Relaxed structures: GaAlO3

The outermost plane of Al on both faces of a (100) film of GaAlO3 was replaced by Sc or In. The film has 20 atoms in its cell. They relaxed, at the in-plane lattice that an earlier step gave it.

A (100) film of GaAlO3, about 12 Å thick (on the ordered crystal's own axes), relaxed in PBE (VASP):
20
Lattice="2.992 0 0 0 5.7852 0 0 0 23.035" pbc="T T F"
O 1.496 4.154 6.542
O 1.496 1.731 6.561
Al 0 2.946 6.825
Ga 1.496 0.045 7.412
O 0 0.033 8.541
O 0 2.97 8.646
Ga 1.496 2.932 9.726
Al 0 0.112 10.426
O 1.496 1.284 10.549
O 1.496 4.577 10.637
O 0 5.704 12.398
O 0 3.211 12.486
Al 1.496 4.384 12.609
Ga 0 1.563 13.309
O 1.496 1.526 14.389
O 1.496 4.462 14.494
Ga 0 4.45 15.623
Al 1.496 1.55 16.21
O 0 0.341 16.493
O 0 2.764 16.474

A (100) film of GaAlO3, about 12 Å thick (on the ordered crystal's own axes), with Sc for the outermost Al, relaxed in PBE (VASP):
20
Lattice="2.992 0 0 0 5.7852 0 0 0 22.9505" pbc="T T F"
O 1.496 1.569 6.329
O 1.496 4.31 6.309
Sc 0 2.942 6.566
Ga 1.496 0.041 7.36
O 0 0.03 8.496
O 0 2.967 8.6
Ga 1.496 2.931 9.689
Al 0 0.109 10.381
O 1.496 1.281 10.507
O 1.496 4.578 10.595
O 0 3.215 12.443
O 0 5.702 12.356
Al 1.496 4.386 12.569
Ga 0 1.564 13.261
O 1.496 1.529 14.351
O 1.496 4.466 14.454
Ga 0 4.455 15.591
Sc 1.496 1.554 16.385
O 0 0.185 16.641
O 0 2.927 16.621

A (100) film of GaAlO3, about 12 Å thick (on the ordered crystal's own axes), with In for the outermost Al, relaxed in PBE (VASP):
20
Lattice="2.992 0 0 0 5.7852 0 0 0 22.9505" pbc="T T F"
O 1.496 1.493 6.197
O 1.496 4.38 6.18
In 0 2.938 6.465
Ga 1.496 0.038 7.348
O 0 0.033 8.471
O 0 2.972 8.611
Ga 1.496 2.929 9.684
Al 0 0.105 10.383
O 1.496 1.273 10.5
O 1.496 4.581 10.591
O 0 5.7 12.359
O 0 3.223 12.451
Al 1.496 4.39 12.567
Ga 0 1.567 13.266
O 1.496 1.524 14.339
O 1.496 4.462 14.479
Ga 0 4.458 15.602
In 1.496 1.558 16.485
O 0 0.116 16.771
O 0 3.002 16.753
